Relaxed structures: K2ScTlCl6

In K2ScTlCl6, every Cl atom was replaced by F, Br or I. Each began in the structure of K2ScTlCl6, and the atoms and the lattice relaxed within its symmetry.

K2ScTlCl6 (R3), relaxed in PBEsol (GPAW):
{"group": "R3", "cell": {"a": 7.48, "c": 37.538}, "sites": [["Cl", "9b", 0.0301, 0.6098, 0.2797], ["Cl", "9b", 0.0392, 0.6242, 0.7805], ["Cl", "9b", 0.0867, 0.3867, 0.8571], ["Cl", "9b", 0.0894, 0.3837, 0.3555], ["K", "3a", 0, 0, 0.0033], ["K", "3a", 0, 0, 0.2579], ["K", "3a", 0, 0, 0.7556], ["K", "3a", 0, 0, 0.8953], ["Sc", "3a", 0, 0, 0.1506], ["Sc", "3a", 0, 0, 0.6483], ["Tl", "3a", 0, 0, 0.3967], ["Tl", "3a", 0, 0, 0.5004]]}

K2ScTlI6 (R3), relaxed in PBEsol (GPAW):
{"group": "R3", "cell": {"a": 8.406, "c": 42.064}, "sites": [["I", "9b", 0.0251, 0.6082, 0.2789], ["I", "9b", 0.0367, 0.7408, 0.1125], ["I", "9b", 0.0602, 0.39, 0.8592], ["I", "9b", 0.081, 0.3697, 0.3574], ["K", "3a", 0, 0, 0.0016], ["K", "3a", 0, 0, 0.2585], ["K", "3a", 0, 0, 0.754], ["K", "3a", 0, 0, 0.8938], ["Sc", "3a", 0, 0, 0.1522], ["Sc", "3a", 0, 0, 0.6498], ["Tl", "3a", 0, 0, 0.3993], ["Tl", "3a", 0, 0, 0.4931]]}

K2ScTlBr6 (R3), held on the lattice of K2ScTlCl6, relaxed in PBEsol (GPAW):
{"group": "R3", "cell": {"a": 7.48, "c": 37.531}, "sites": [["Br", "9b", 0.0364, 0.4241, 0.8704], ["Br", "9b", 0.0715, 0.7108, 0.7877], ["Br", "9b", 0.0941, 0.3392, 0.3502], ["Br", "9b", 0.0963, 0.762, 0.6071], ["K", "3a", 0, 0, 0.0033], ["K", "3a", 0, 0, 0.2786], ["K", "3a", 0, 0, 0.7414], ["K", "3a", 0, 0, 0.8568], ["Sc", "3a", 0, 0, 0.1619], ["Sc", "3a", 0, 0, 0.6398], ["Tl", "3a", 0, 0, 0.4058], ["Tl", "3a", 0, 0, 0.4925]]}
